Crystal record: Li2PNO6 (R32)

The starting structure is that of LiNO3 (R-3c), with half of the N replaced by P in one ordered arrangement.

How was it computed?
Structure relaxed by PBE in our DFT code. Also run on that structure: RPBE (VASP). Relaxed separately: the machine-learned potential MACE-MPA-0.

The formation energy's elemental references include orthorhombic P.

Where are the atoms?
The crystal is trigonal (R32). Its primitive cell in fractional coordinates:
a, b, c = 5.925, 5.925, 5.925 Å; α, β, γ = 49.39°, 49.39°, 49.39°
Li 0.7587 0.7587 0.7587
Li 0.2413 0.2413 0.2413
N 0 0 0
O 0.2555 0.7445 0
O 0 0.2555 0.7445
O 0.7445 0 0.2555
O 0.1985 0.8015 0.5
O 0.5 0.1985 0.8015
O 0.8015 0.5 0.1985
P 0.5 0.5 0.5

Li has 6 O at 2.09 to 2.36 Å; P has 3 O at 1.49 Å; N has 3 O at 1.27 Å.

What is known of its stability?
At 0 K, PBE finds almost no stiffness against one strain.

What does the calculation predict?
Property | Method and value
Formation energy (eV/atom) | PBE gives −1.489, MACE-MPA-0 gives −1.630
Bulk modulus (GPa) | MACE-MPA-0 gives 28
Mean electronic permittivity | RPBE gives 2.61

Computing times, on virtual CPUs of a shared Intel Xeon (Granite Rapids) server
Method | k-points | One run
PBE (our DFT code) | 7×7×7 | 54 s on 1 CPU
RPBE (VASP) | 7×7×7 | not given
r2SCAN (our DFT code) | 7×7×7 | 36 s on 1 CPU
r2SCANh (our DFT code) | 4×4×4 | 3.2 min on 1 CPU
MACE-MPA-0 | n/a | under 1 s on 1 CPU
One run is the wall time to compute the 10-atom cell from scratch, at fixed geometry with those k-points, plus any analysis of its bands, orbitals and charges, which differs between methods.